Relaxed structures: Ti2Ni2AlP

In Ti2Ni2AlP, every Al atom was replaced by Ga or In. Each began in the structure of Ti2Ni2AlP, and the atoms and the lattice relaxed within its symmetry.

Ti2Ni2InP (R3m), held on the lattice of Ti2Ni2AlP, relaxed in PBE:
{"group": "R3m", "cell": {"a": 3.961, "c": 19.506}, "sites": [["In", "3a", 0, 0, 0.7485], ["Ni", "3a", 0, 0, 0.134], ["Ni", "3a", 0, 0, 0.6194], ["P", "3a", 0, 0, 0.2491], ["Ti", "3a", 0, 0, 0.5027], ["Ti", "3a", 0, 0, 0.9962]]}
